Crystal record: Mg5OSe4 (Immm)

This crystal was built from Mg5SSe4 (Immm) by replacing S by O.

r2SCAN: meta-GGA DFT, gave the structure
HSE06: hybrid DFT, at the r2SCAN geometry
PBEsol: plane-wave DFT, relaxed for itself
r2SCANh+SOC: hybrid DFT, at the r2SCAN geometry

Computing times, on virtual CPUs of a shared AMD EPYC server
Method | k-points | One run
r2SCAN | 7×7×7 | 74 s on 1 CPU
PBEsol | 7×7×7 | 64 s on 1 CPU
r2SCAN+D4 | 7×7×7 | 54 s on 1 CPU
HSE06 | 4×4×4 | 46 s on 2 CPUs
r2SCANh+SOC | 4×4×4 | 3 min on 8 CPUs
One run is the wall time to compute the 10-atom cell from scratch, at fixed geometry with those k-points, plus any analysis of its bands, orbitals and charges, which differs between methods.

A machine-learned potential finds that this structure, once disturbed, distorts and gains at least 67 meV per atom. r2SCANh is a global hybrid on r2SCAN.

The crystal is orthorhombic (Immm). Its primitive cell in extended XYZ format, in Å:
10
Lattice="-3.6459 0 0 0 5.3149 0 1.823 -2.6575 -9.3978" pbc="T T T"
Mg 0 0 0
Mg -1.823 2.657 -5.524
Mg 0 0 -3.874
Mg -1.823 2.657 -1.455
Mg 0 0 -7.942
O 0 2.657 0
Se 0 2.657 -7.57
Se -1.823 0 -1.828
Se 0 2.657 -3.6
Se -1.823 0 -5.798

At 0 K, r2SCAN finds it unstable, with imaginary vibration at the zone centre (down to 234i cm⁻¹).

Property | Method and value
Band gap (eV) | r2SCAN gives 2.05, HSE06 gives 2.26, PBEsol gives 1.23, r2SCANh+SOC gives 2.56
Formation energy (eV/atom) | r2SCAN gives −1.553, PBEsol gives −1.378
Volume per atom (Å³) | r2SCAN gives 18.21, PBEsol gives 18.01
Harmonic-mean electron mass (m_e) | r2SCAN gives 0.223, PBEsol gives 0.169
Harmonic-mean hole mass (m_e) | r2SCAN gives 0.50, PBEsol gives 0.47
Mean electronic permittivity | r2SCAN gives 5.46
Highest TO phonon at Γ (cm⁻¹) | r2SCAN gives 385, PBEsol gives 373

In r2SCAN the gap is indirect; the valence edge is mainly Se p; the conduction edge is mainly Mg s and Se s.